Crystal record: CaAgYZn (P4mm)

This crystal was derived from CaMgYZn (P4mm) by replacing Mg by Ag.

Method
Structure relaxed by r2SCAN in our DFT code. Relaxed separately: PBEsol (our DFT code).

Computing times, on virtual CPUs of a shared AMD EPYC server
Method | k-points | One run
r2SCAN (our DFT code) | 10×10×5 | 41 s on 1 CPU
PBEsol (our DFT code) | 10×10×5 | 18 s on 1 CPU
LAK (VASP) | 10×10×5 | not given
HSE06 (our DFT code) | 8×8×4 | 71 s on 2 CPUs
One run is the wall time to compute the 4-atom cell from scratch, at fixed geometry with those k-points, plus any analysis of its bands, orbitals and charges, which differs between methods.

The plasma energy is the unscreened one, from the bands' slopes on the Fermi surface, which was sampled on a fine grid of its own, and not on the k-mesh. It is not the plasmon's energy, which is shifted by transitions between bands. Among metals that have been measured, Drude fits to optical data mostly come within 10% of such values for simple and noble metals. They are up to about 40% lower for transition metals and their compounds, and lower still for strongly correlated ones. The mean over directions is a root mean square. The resistivity is only the part that phonons cause in a perfect, ordered crystal, by the Boltzmann equation with harmonic phonons and no thermal expansion. In tests, half of 74 compounds measured 1.1 to 2 times r2SCAN's value, or 1.2 to 2.1 times PBEsol's, in part from their defects. A quarter measured more, carbides often several times as much, and a few about a third less than was computed. The mean over directions is the inverse of the mean conductivity, and is near a polycrystal's value.

Structure
The crystal is tetragonal (P4mm). Its primitive cell in POSCAR format:
CaAgYZn
1.0
3.6161 0 0
0 3.6161 0
0 0 7.3289
Ag Ca Zn Y
1 1 1 1
Direct
0.5 0.5 0.7071
0 0 0.9799
0.5 0.5 0.246
0 0 0.4716

Properties
Property | Method and value
Formation energy (eV/atom) | r2SCAN gives −0.323, PBEsol gives −0.312
Volume per atom (Å³) | r2SCAN gives 23.96, PBEsol gives 23.13
Resistivity from phonons at 300 K (mean over directions), in μΩ cm | r2SCAN gives 31.6, PBEsol gives 30.9
Drude plasma energy (mean over directions), in eV | r2SCAN gives 3.85, PBEsol gives 3.63

It has no band gap in r2SCAN. It has none in HSE06 either.

Stability
At 0 K, r2SCAN finds no imaginary vibration in a supercell of 128 atoms.